Relaxed structures: TaWSi4

In TaWSi4, one Ta atom in 6 was replaced by Ti, V or Nb. All runs used one cell of 36 atoms, in which the atoms and the lattice relaxed.

Ti substituting for Ta in TaWSi4 (Cmmm), 1 in 6, relaxed in PBEsol:
{"group": "Immm", "cell": {"a": 7.966, "b": 9.116, "c": 13.686}, "sites": [["Si", "4e", 0.1694, 0, 0], ["Si", "4f", 0.1675, 0.5, 0], ["Si", "8m", 0.166, 0.5, 0.3347], ["Si", "8m", 0.1674, 0, 0.3332], ["Si", "8n", 0.1654, 0.252, 0.5], ["Si", "16o", 0.1667, 0.2503, 0.1667], ["Ta", "2c", 0, 0, 0.5], ["Ta", "4i", 0, 0, 0.1666], ["Ta", "4j", 0, 0.5, 0.1667], ["Ti", "2b", 0, 0.5, 0.5], ["W", "4g", 0, 0.2496, 0], ["W", "8l", 0, 0.2507, 0.3337]]}

V substituting for Ta in TaWSi4 (Cmmm), 1 in 6, relaxed in PBEsol:
{"group": "Immm", "cell": {"a": 7.943, "b": 9.097, "c": 13.659}, "sites": [["Si", "4e", 0.1676, 0.5, 0.5], ["Si", "4f", 0.171, 0, 0.5], ["Si", "8m", 0.1644, 0.5, 0.1629], ["Si", "8m", 0.1672, 0, 0.1674], ["Si", "8n", 0.1639, 0.2549, 0], ["Si", "16o", 0.167, 0.2501, 0.3334], ["Ta", "2a", 0, 0, 0], ["Ta", "4i", 0, 0, 0.3345], ["Ta", "4j", 0, 0.5, 0.3326], ["V", "2d", 0, 0.5, 0], ["W", "4h", 0, 0.2493, 0.5], ["W", "8l", 0, 0.25, 0.1666]]}

Nb substituting for Ta in TaWSi4 (Cmmm), 1 in 6, relaxed in PBEsol:
{"group": "Immm", "cell": {"a": 7.975, "b": 9.126, "c": 13.705}, "sites": [["Nb", "2d", 0, 0.5, 0], ["Si", "4e", 0.167, 0.5, 0.5], ["Si", "4f", 0.1668, 0, 0.5], ["Si", "8m", 0.1668, 0.5, 0.1664], ["Si", "8m", 0.167, 0, 0.1668], ["Si", "8n", 0.1665, 0.2503, 0], ["Si", "16o", 0.1666, 0.25, 0.3334], ["Ta", "2a", 0, 0, 0], ["Ta", "4i", 0, 0, 0.3334], ["Ta", "4j", 0, 0.5, 0.3333], ["W", "4h", 0, 0.2501, 0.5], ["W", "8l", 0, 0.2497, 0.1668]]}
